Relaxed structures: In2Al2PAs3

Biaxial strain was applied to In2Al2PAs3 in the (11-20) plane. Positive strain is tensile. The atoms and the rest of the lattice relaxed, so that the only stress is the imposed one.

In2Al2PAs3 (R3m), unstable to distortion according to a learned potential, relaxed in r2SCAN (VASP):
{"group": "R3m", "cell": {"a": 3.82, "c": 38.054}, "sites": [["Al", "3a", 0, 0, 0.1256], ["Al", "3a", 0, 0, 0.3788], ["As", "3a", 0, 0, 0.0071], ["As", "3a", 0, 0, 0.2487], ["As", "3a", 0, 0, 0.7506], ["In", "3a", 0, 0, 0.6272], ["In", "3a", 0, 0, 0.8699], ["P", "3a", 0, 0, 0.492]]}

In2Al2PAs3 (R3m), unstable to distortion according to a learned potential, relaxed in PBEsol (VASP):
{"group": "R3m", "cell": {"a": 3.801, "c": 37.985}, "sites": [["Al", "3a", 0, 0, 0.1256], ["Al", "3a", 0, 0, 0.379], ["As", "3a", 0, 0, 0.0072], ["As", "3a", 0, 0, 0.2487], ["As", "3a", 0, 0, 0.7509], ["In", "3a", 0, 0, 0.6273], ["In", "3a", 0, 0, 0.8693], ["P", "3a", 0, 0, 0.492]]}

In2Al2PAs3 (R3m), -0.8% biaxial strain in the (11-20) plane, relaxed in r2SCAN (VASP):
{"group": "Cm", "cell": {"a": 6.563, "b": 3.855, "c": 12.77, "beta": 99.86}, "sites": [["Al", "2a", 0.1238, 0, 0.3765], ["Al", "2a", 0.381, 0, 0.1363], ["As", "2a", 0.006, 0, 0.0215], ["As", "2a", 0.2467, 0, 0.7464], ["As", "2a", 0.2566, 0.5, 0.2518], ["In", "2a", 0.1271, 0.5, 0.8817], ["In", "2a", 0.3673, 0.5, 0.6099], ["P", "2a", 0.4915, 0, 0.476]]}

In2Al2PAs3 (R3m), -0.8% biaxial strain in the (11-20) plane, relaxed in PBEsol (VASP):
{"group": "Cm", "cell": {"a": 6.531, "b": 3.836, "c": 12.748, "beta": 99.83}, "sites": [["Al", "2a", 0.1245, 0, 0.3766], ["Al", "2a", 0.3807, 0, 0.1369], ["As", "2a", 0.007, 0, 0.0218], ["As", "2a", 0.2473, 0, 0.7461], ["As", "2a", 0.2537, 0.5, 0.2526], ["In", "2a", 0.1274, 0.5, 0.8818], ["In", "2a", 0.3675, 0.5, 0.6082], ["P", "2a", 0.4919, 0, 0.476]]}

In2Al2PAs3 (R3m), -1.6% biaxial strain in the (11-20) plane, relaxed in r2SCAN (VASP):
{"group": "Cm", "cell": {"a": 6.51, "b": 3.886, "c": 12.667, "beta": 99.86}, "sites": [["Al", "2a", 0.1231, 0, 0.3764], ["Al", "2a", 0.3819, 0, 0.1362], ["As", "2a", 0.0059, 0, 0.0217], ["As", "2a", 0.246, 0, 0.7465], ["As", "2a", 0.2579, 0.5, 0.2517], ["In", "2a", 0.1275, 0.5, 0.8818], ["In", "2a", 0.366, 0.5, 0.61], ["P", "2a", 0.4917, 0, 0.4759]]}

In2Al2PAs3 (R3m), -1.6% biaxial strain in the (11-20) plane, relaxed in PBEsol (VASP):
{"group": "Cm", "cell": {"a": 6.478, "b": 3.873, "c": 12.645, "beta": 99.83}, "sites": [["Al", "2a", 0.1241, 0, 0.3763], ["Al", "2a", 0.3816, 0, 0.1368], ["As", "2a", 0.0058, 0, 0.0221], ["As", "2a", 0.2465, 0, 0.7462], ["As", "2a", 0.2557, 0.5, 0.2525], ["In", "2a", 0.1274, 0.5, 0.882], ["In", "2a", 0.3664, 0.5, 0.6084], ["P", "2a", 0.4926, 0, 0.4757]]}

In2Al2PAs3 (R3m), -2.4% biaxial strain in the (11-20) plane, relaxed in r2SCAN (VASP):
{"group": "Cm", "cell": {"a": 6.457, "b": 3.92, "c": 12.564, "beta": 99.86}, "sites": [["Al", "2a", 0.1227, 0, 0.3764], ["Al", "2a", 0.3825, 0, 0.1359], ["As", "2a", 0.0056, 0, 0.022], ["As", "2a", 0.2457, 0, 0.7465], ["As", "2a", 0.2583, 0.5, 0.2516], ["In", "2a", 0.128, 0.5, 0.8817], ["In", "2a", 0.3647, 0.5, 0.6104], ["P", "2a", 0.4923, 0, 0.4756]]}

In2Al2PAs3 (R3m), -2.4% biaxial strain in the (11-20) plane, relaxed in PBEsol (VASP):
{"group": "Cm", "cell": {"a": 6.425, "b": 3.908, "c": 12.542, "beta": 99.83}, "sites": [["Al", "2a", 0.1237, 0, 0.3762], ["Al", "2a", 0.382, 0, 0.1366], ["As", "2a", 0.0053, 0, 0.0224], ["As", "2a", 0.2461, 0, 0.7463], ["As", "2a", 0.2562, 0.5, 0.2524], ["In", "2a", 0.1276, 0.5, 0.882], ["In", "2a", 0.3657, 0.5, 0.6086], ["P", "2a", 0.4933, 0, 0.4755]]}

In2Al2PAs3 (R3m), -2.4% biaxial strain in the (11-20) plane, other dimensions held, relaxed in r2SCAN (VASP):
{"group": "Cm", "cell": {"a": 6.457, "b": 3.82, "c": 12.564, "beta": 99.86}, "sites": [["Al", "2a", 0.124, 0, 0.3755], ["Al", "2a", 0.3809, 0, 0.1363], ["As", "2a", 0.0066, 0, 0.0216], ["As", "2a", 0.247, 0, 0.7464], ["As", "2a", 0.2549, 0.5, 0.2523], ["In", "2a", 0.1274, 0.5, 0.882], ["In", "2a", 0.3673, 0.5, 0.6094], ["P", "2a", 0.4919, 0, 0.4764]]}

In2Al2PAs3 (R3m), -2.4% biaxial strain in the (11-20) plane, other dimensions held, relaxed in PBEsol (VASP):
{"group": "Cm", "cell": {"a": 6.425, "b": 3.801, "c": 12.542, "beta": 99.83}, "sites": [["Al", "2a", 0.1244, 0, 0.3758], ["Al", "2a", 0.3808, 0, 0.1369], ["As", "2a", 0.0067, 0, 0.0219], ["As", "2a", 0.2472, 0, 0.7461], ["As", "2a", 0.2538, 0.5, 0.253], ["In", "2a", 0.1274, 0.5, 0.8821], ["In", "2a", 0.3674, 0.5, 0.608], ["P", "2a", 0.4922, 0, 0.4763]]}
